Computed properties of In3Cu5O4 (P2)

The starting structure is that of Cu2O (Pn-3m), with 3/8 of the Cu replaced by In in one ordered arrangement.

How was it computed?
PBE: plane-wave DFT (our DFT code), gave the structure
SevenNet-0: machine-learned potential, relaxed for itself

Computing times, on virtual CPUs of a shared Intel Xeon (Granite Rapids) server
Method | k-points | One run
PBE (our DFT code) | 8×5×6 | 61 s on 8 CPUs
r2SCAN (our DFT code) | 8×5×6 | 5.1 min on 4 CPUs
SevenNet-0 | n/a | under 1 s on 1 CPU
One run is the wall time to compute the 12-atom cell from scratch, at fixed geometry with those k-points, plus any analysis of its bands, orbitals and charges, which differs between methods.

The density of states is a broadened average over interpolated bands, and can be 20% or more from the value at the Fermi level itself. The orbitals' densities at the program's own Fermi level add up to more than the PBE density of states. Two such values in three are over 10% too low, and some by half.

Where are the atoms?
data_In3Cu5O4
_symmetry_space_group_name_H-M 'P2'
_symmetry_Int_Tables_number 3
_cell_length_a 4.53
_cell_length_b 7.356
_cell_length_c 6.311
_cell_angle_alpha 90
_cell_angle_beta 98.55
_cell_angle_gamma 90
loop_
_atom_site_label
_atom_site_fract_x
_atom_site_fract_y
_atom_site_fract_z
O1 0.6998 0.0548 0.2687
O2 0.2113 0.4563 0.2706
Cu1 0.4453 0.2481 0.2779
Cu2 0 0.0702 0.5
Cu3 0 0.4318 0
Cu4 0 0.4428 0.5
In1 0.4624 0.7545 0.2503
In2 0 0.0278 0

What is known of its stability?
At 0 K, SevenNet-0 finds it unstable, with imaginary vibration in a supercell of 48 atoms (down to 37i cm⁻¹).

What does the calculation predict?
Method | Formation energy (eV/atom) | Volume per atom (Å³) | Density of states within 0.4 eV of E_F (states/eV per atom)
PBE | −0.439 | 17.33 | 0.19
SevenNet-0 | −0.538 | 16.20 | n/a

It has no band gap in PBE. Local-orbital PBEsol in the program SIESTA has no result, as its relaxation didn't settle in 14 steps.